Relaxed structures: RuCoSi4

In RuCoSi4 at 10 GPa, every Ru atom was replaced by Mo, Pd or Pt. Each began in the structure of RuCoSi4, and the atoms and the lattice relaxed at 10 GPa within its symmetry.

MoCoSi4 (R-3m), at 10 GPa, relaxed in r2SCAN (VASP):
{"group": "R-3m", "cell": {"a": 3.561, "c": 21.943}, "sites": [["Co", "3a", 0, 0, 0], ["Mo", "3b", 0, 0, 0.5], ["Si", "6c", 0, 0, 0.1005], ["Si", "6c", 0, 0, 0.3745]]}

MoCoSi4 (R-3m), at 10 GPa, relaxed in PBEsol (VASP):
{"group": "R-3m", "cell": {"a": 3.551, "c": 21.91}, "sites": [["Co", "3a", 0, 0, 0], ["Mo", "3b", 0, 0, 0.5], ["Si", "6c", 0, 0, 0.1011], ["Si", "6c", 0, 0, 0.3746]]}

PdCoSi4 (R-3m), at 10 GPa, relaxed in r2SCAN (VASP):
{"group": "R-3m", "cell": {"a": 3.797, "c": 19.177}, "sites": [["Co", "3a", 0, 0, 0], ["Pd", "3b", 0, 0, 0.5], ["Si", "6c", 0, 0, 0.1157], ["Si", "6c", 0, 0, 0.3699]]}

PdCoSi4 (R-3m), at 10 GPa, relaxed in PBEsol (VASP):
{"group": "R-3m", "cell": {"a": 3.798, "c": 19.122}, "sites": [["Co", "3a", 0, 0, 0], ["Pd", "3b", 0, 0, 0.5], ["Si", "6c", 0, 0, 0.1162], ["Si", "6c", 0, 0, 0.3698]]}

PtCoSi4 (R-3m), at 10 GPa, relaxed in r2SCAN (VASP):
{"group": "R-3m", "cell": {"a": 3.8, "c": 19.331}, "sites": [["Co", "3a", 0, 0, 0], ["Pt", "3b", 0, 0, 0.5], ["Si", "6c", 0, 0, 0.1146], ["Si", "6c", 0, 0, 0.3696]]}

PtCoSi4 (R-3m), at 10 GPa, relaxed in PBEsol (VASP):
{"group": "R-3m", "cell": {"a": 3.807, "c": 19.248}, "sites": [["Co", "3a", 0, 0, 0], ["Pt", "3b", 0, 0, 0.5], ["Si", "6c", 0, 0, 0.1153], ["Si", "6c", 0, 0, 0.3693]]}
